Relaxed structures: Rb2SbBr6

One point defect at a time was put into Rb2SbBr6: Br interstitial; C interstitial. The perfect cell has 36 atoms. Its lattice was held, and the atoms relaxed.

Rb2SbBr6 (Fm-3m), relaxed in PBEsol (GPAW):
{"group": "Fm-3m", "cell": {"a": 10.616}, "sites": [["Br", "24e", 0, 0, 0.2478], ["Rb", "8c", 0.25, 0.25, 0.25], ["Sb", "4b", 0, 0, 0.5]]}

A neutral Br interstitial in Rb2SbBr6 (Fm-3m), 36-atom cell, relaxed in PBEsol (GPAW):
37
Lattice="0 0 10.6158 10.6158 0 0 0 10.6158 0" pbc="T T T"
Br 5.31 7.924 0.046
Sb 5.249 0.019 0.09
Br 7.973 0.032 0.09
Br 5.273 2.718 0.105
Br 2.553 10.592 0.066
Sb 10.554 5.269 0.359
Br 10.521 7.989 0.431
Br 7.878 5.23 0.775
Rb 2.699 7.954 2.559
Rb 7.742 8.078 2.649
Br 0.02 0.488 2.75
Rb 7.789 2.517 2.744
Rb 2.847 2.588 2.657
Br 5.003 5.347 2.725
Br 5.248 10.591 2.787
Br 0.403 4.98 2.918
Br 10.504 8.025 4.756
Br 8.146 5.25 4.948
Br 2.658 10.461 5.31
Sb 0.036 10.569 5.322
Br 8.008 0.052 5.382
Br 5.361 2.605 5.412
Sb 5.573 5.321 5.392
Br 2.733 5.474 5.439
Br 5.516 8.047 5.421
Br 0.113 2.518 5.846
Br 0.715 5.492 7.015
Br 0.063 10.071 7.923
Br 5.208 0.082 7.973
Rb 7.82 2.387 8.125
Br 5.661 5.301 8.11
Rb 2.957 8.003 8.103
Rb 7.674 8.343 8.096
Rb 2.806 2.673 8.191
Br 9.23 5.45 8.37
Br 10.601 2.575 10.517
Br 2.639 5.375 10.453

A neutral C interstitial in Rb2SbBr6 (Fm-3m), 36-atom cell, relaxed in PBEsol (GPAW):
{"group": "R3m", "cell": {"a": 15.013, "c": 18.387}, "sites": [["Br", "9b", 0.0704, 0.1407, 0.9135], ["Br", "9b", 0.0821, 0.1643, 0.4211], ["Br", "9b", 0.1653, 0.0827, 0.5808], ["Br", "9b", 0.2018, 0.1009, 0.0653], ["Br", "18c", 0.0001, 0.2472, 0.754], ["Br", "18c", 0.0868, 0.4139, 0.917], ["C", "3a", 0, 0, 0.952], ["Rb", "3a", 0, 0, 0.2773], ["Rb", "3a", 0, 0, 0.7337], ["Rb", "9b", 0.0153, 0.5076, 0.2431], ["Rb", "9b", 0.1721, 0.3442, 0.0874], ["Sb", "3a", 0, 0, 0.0749], ["Sb", "9b", 0.0001, 0.5, 0.001]]}
